Relaxed structures: LiNbO2

The amount of Ir in LiNbO2 was varied, by putting it in place of one Li atom in cells of 72, 32 and 16 atoms. In each cell the atoms and the lattice relaxed.

LiNbO2 (P63/mmc), relaxed in LDA (VASP):
{"group": "P6_3/mmc", "cell": {"a": 2.891, "c": 10.291}, "sites": [["Li", "2a", 0, 0, 0], ["Nb", "2c", "1/3", "2/3", 0.25], ["O", "4f", "1/3", "2/3", 0.6215]]}

LiNbO2 (P63/mmc), relaxed in revTPSS (VASP):
{"group": "P6_3/mmc", "cell": {"a": 2.924, "c": 10.502}, "sites": [["Li", "2a", 0, 0, 0], ["Nb", "2c", "1/3", "2/3", 0.25], ["O", "4f", "1/3", "2/3", 0.6215]]}

LiNbO2 (P63/mmc), relaxed in r2SCAN0 (our DFT code):
{"group": "P6_3/mmc", "cell": {"a": 2.884, "c": 10.364}, "sites": [["Li", "2a", 0, 0, 0], ["Nb", "2c", "1/3", "2/3", 0.25], ["O", "4f", "1/3", "2/3", 0.6236]]}

Ir substituting for Li in LiNbO2 (P63/mmc), 5.56% Ir, spin-polarized, relaxed in r2SCAN (our DFT code):
{"group": "P-3m1", "cell": {"a": 8.741, "c": 10.556}, "sites": [["Ir", "1a", 0, 0, 0], ["Li", "1b", 0, 0, 0.5], ["Li", "2d", "1/3", "2/3", 0.4981], ["Li", "2d", "1/3", "2/3", 0.9981], ["Li", "6g", 0, 0.3368, 0], ["Li", "6h", 0, 0.3335, 0.5], ["Nb", "6i", 0.1113, 0.5557, 0.2519], ["Nb", "6i", 0.1116, 0.2232, 0.2524], ["Nb", "6i", 0.2233, 0.4467, 0.7451], ["O", "6i", 0.1103, 0.5551, 0.6206], ["O", "6i", 0.111, 0.222, 0.6221], ["O", "6i", 0.1121, 0.5561, 0.8724], ["O", "6i", 0.1178, 0.2355, 0.8692], ["O", "6i", 0.2217, 0.4434, 0.1254], ["O", "6i", 0.2222, 0.4445, 0.3774]]}

Ir substituting for Li in LiNbO2 (P63/mmc), 5.56% Ir, spin-polarized, relaxed in PBEsol (our DFT code):
{"group": "P-3m1", "cell": {"a": 8.707, "c": 10.49}, "sites": [["Ir", "1a", 0, 0, 0], ["Li", "1b", 0, 0, 0.5], ["Li", "2d", "1/3", "2/3", 0.4982], ["Li", "2d", "1/3", "2/3", 0.9984], ["Li", "6g", 0, 0.3367, 0], ["Li", "6h", 0, 0.3332, 0.5], ["Nb", "6i", 0.1113, 0.5556, 0.2517], ["Nb", "6i", 0.1114, 0.2229, 0.2515], ["Nb", "6i", 0.2234, 0.4468, 0.7455], ["O", "6i", 0.11, 0.555, 0.6208], ["O", "6i", 0.1108, 0.2215, 0.6228], ["O", "6i", 0.1122, 0.5561, 0.8726], ["O", "6i", 0.1177, 0.2354, 0.8706], ["O", "6i", 0.2218, 0.4437, 0.1252], ["O", "6i", 0.222, 0.4441, 0.377]]}

Ir substituting for Li in LiNbO2 (P63/mmc), 5.56% Ir, spin-polarized, relaxed in r2SCAN0 (our DFT code):
{"group": "P-3m1", "cell": {"a": 8.682, "c": 10.509}, "sites": [["Ir", "1a", 0, 0, 0], ["Li", "1b", 0, 0, 0.5], ["Li", "2d", "1/3", "2/3", 0.4979], ["Li", "2d", "1/3", "2/3", 0.9978], ["Li", "6g", 0, 0.3363, 0], ["Li", "6h", 0, 0.3336, 0.5], ["Nb", "6i", 0.1113, 0.5557, 0.2521], ["Nb", "6i", 0.1117, 0.2234, 0.2534], ["Nb", "6i", 0.2233, 0.4465, 0.7447], ["O", "6i", 0.1104, 0.5552, 0.621], ["O", "6i", 0.1112, 0.2223, 0.6219], ["O", "6i", 0.1123, 0.5562, 0.8714], ["O", "6i", 0.1176, 0.2351, 0.867], ["O", "6i", 0.2216, 0.4431, 0.1264], ["O", "6i", 0.2224, 0.4449, 0.3771]]}

Ir substituting for Li in LiNbO2 (P63/mmc), 5.56% Ir, spin-polarized, relaxed in HSE06 (our DFT code):
{"group": "P-3m1", "cell": {"a": 8.701, "c": 10.552}, "sites": [["Ir", "1a", 0, 0, 0], ["Li", "1b", 0, 0, 0.5], ["Li", "2d", "1/3", "2/3", 0.4979], ["Li", "2d", "1/3", "2/3", 0.9978], ["Li", "6g", 0, 0.3358, 0], ["Li", "6h", 0, 0.3336, 0.5], ["Nb", "6i", 0.1113, 0.5557, 0.252], ["Nb", "6i", 0.1116, 0.2233, 0.2531], ["Nb", "6i", 0.2233, 0.4466, 0.7449], ["O", "6i", 0.1103, 0.5552, 0.6216], ["O", "6i", 0.1111, 0.2222, 0.6226], ["O", "6i", 0.1123, 0.5562, 0.8711], ["O", "6i", 0.1174, 0.2347, 0.8671], ["O", "6i", 0.2216, 0.4432, 0.1267], ["O", "6i", 0.2224, 0.4447, 0.3765]]}

Ir substituting for Li in LiNbO2 (P63/mmc), 12.5% Ir, spin-polarized, relaxed in r2SCAN (our DFT code):
{"group": "P-3m1", "cell": {"a": 5.836, "c": 10.804}, "sites": [["Ir", "1a", 0, 0, 0], ["Li", "1b", 0, 0, 0.5], ["Li", "3e", 0, 0.5, 0], ["Li", "3f", 0, 0.5, 0.5], ["Nb", "2d", "1/3", "2/3", 0.7385], ["Nb", "6i", 0.1674, 0.3348, 0.2579], ["O", "2d", "1/3", "2/3", 0.1324], ["O", "2d", "1/3", "2/3", 0.3803], ["O", "6i", 0.166, 0.332, 0.6188], ["O", "6i", 0.1728, 0.3457, 0.8615]]}

Ir substituting for Li in LiNbO2 (P63/mmc), 12.5% Ir, spin-polarized, relaxed in PBEsol (our DFT code):
{"group": "P-3m1", "cell": {"a": 5.813, "c": 10.707}, "sites": [["Ir", "1a", 0, 0, 0], ["Li", "1b", 0, 0, 0.5], ["Li", "3e", 0, 0.5, 0], ["Li", "3f", 0, 0.5, 0.5], ["Nb", "2d", "1/3", "2/3", 0.7394], ["Nb", "6i", 0.1673, 0.3345, 0.2567], ["O", "2d", "1/3", "2/3", 0.1314], ["O", "2d", "1/3", "2/3", 0.3795], ["O", "6i", 0.1657, 0.3313, 0.6195], ["O", "6i", 0.1729, 0.3458, 0.8634]]}

Ir substituting for Li in LiNbO2 (P63/mmc), 12.5% Ir, spin-polarized, relaxed in r2SCAN0 (our DFT code):
{"group": "P-3m1", "cell": {"a": 5.796, "c": 10.765}, "sites": [["Ir", "1a", 0, 0, 0], ["Li", "1b", 0, 0, 0.5], ["Li", "3e", 0, 0.5, 0], ["Li", "3f", 0, 0.5, 0.5], ["Nb", "2d", "1/3", "2/3", 0.738], ["Nb", "6i", 0.1675, 0.3349, 0.2587], ["O", "2d", "1/3", "2/3", 0.1338], ["O", "2d", "1/3", "2/3", 0.3804], ["O", "6i", 0.1661, 0.3323, 0.6188], ["O", "6i", 0.1728, 0.3456, 0.8597]]}

Ir substituting for Li in LiNbO2 (P63/mmc), 12.5% Ir, spin-polarized, relaxed in HSE06 (our DFT code):
{"group": "P-3m1", "cell": {"a": 5.809, "c": 10.798}, "sites": [["Ir", "1a", 0, 0, 0], ["Li", "1b", 0, 0, 0.5], ["Li", "3e", 0, 0.5, 0], ["Li", "3f", 0, 0.5, 0.5], ["Nb", "2d", "1/3", "2/3", 0.7384], ["Nb", "6i", 0.1674, 0.3348, 0.2583], ["O", "2d", "1/3", "2/3", 0.1339], ["O", "2d", "1/3", "2/3", 0.3796], ["O", "6i", 0.1661, 0.3321, 0.6195], ["O", "6i", 0.1726, 0.3453, 0.86]]}

Ir substituting for Li in LiNbO2 (P63/mmc), 25% Ir, spin-polarized, relaxed in r2SCAN (our DFT code):
16
Lattice="2.8886 0 0 -1.4443 2.5016 0 0 0 23.739" pbc="T T T"
Ir 0 0 0
O 1.444 0.834 2.833
Nb 0 1.668 4.024
O 1.444 0.834 5.359
Li 0 0 6.628
O 0 1.668 7.936
Nb 1.444 0.834 9.258
O 0 1.668 10.584
Li 0 0 11.87
O 1.444 0.834 13.155
Nb 0 1.668 14.481
O 1.444 0.834 15.803
Li 0 0 17.111
O 0 1.668 18.38
Nb 1.444 0.834 19.715
O 0 1.668 20.906

Ir substituting for Li in LiNbO2 (P63/mmc), 25% Ir, spin-polarized, relaxed in PBEsol (our DFT code):
16
Lattice="2.875 0 0 -1.4375 2.4898 0 0 0 23.7982" pbc="T T T"
Ir 0 0 0
O 1.437 0.83 2.9
Nb 0 1.66 4.08
O 1.437 0.83 5.409
Li 0 0 6.677
O 0 1.66 7.982
Nb 1.437 0.83 9.297
O 0 1.66 10.617
Li 0 0 11.899
O 1.437 0.83 13.181
Nb 0 1.66 14.501
O 1.437 0.83 15.816
Li 0 0 17.122
O 0 1.66 18.389
Nb 1.437 0.83 19.718
O 0 1.66 20.898

Ir substituting for Li in LiNbO2 (P63/mmc), 25% Ir, spin-polarized, relaxed in LDA (VASP):
16
Lattice="2.873 0 0 -1.4365 2.4881 0 0 0 23.1694" pbc="T T T"
Ir 0 0 0
O 1.436 0.829 2.633
Nb 0 1.659 3.84
O 1.436 0.829 5.176
Li 0 0 6.411
O 0 1.659 7.684
Nb 1.436 0.829 9.007
O 0 1.659 10.334
Li 0 0 11.585
O 1.436 0.829 12.836
Nb 0 1.659 14.163
O 1.436 0.829 15.486
Li 0 0 16.758
O 0 1.659 17.993
Nb 1.436 0.829 19.33
O 0 1.659 20.536

Ir substituting for Li in LiNbO2 (P63/mmc), 25% Ir, spin-polarized, relaxed in revTPSS (VASP):
16
Lattice="2.9046 0 0 -1.4523 2.5154 0 0 0 23.5037" pbc="T T T"
Ir 0 0 0
O 1.452 0.838 2.62
Nb 0 1.677 3.856
O 1.452 0.838 5.217
Li 0 0 6.478
O 0 1.677 7.773
Nb 1.452 0.838 9.123
O 0 1.677 10.477
Li 0 0 11.752
O 1.452 0.838 13.027
Nb 0 1.677 14.381
O 1.452 0.838 15.731
Li 0 0 17.026
O 0 1.677 18.286
Nb 1.452 0.838 19.647
O 0 1.677 20.884
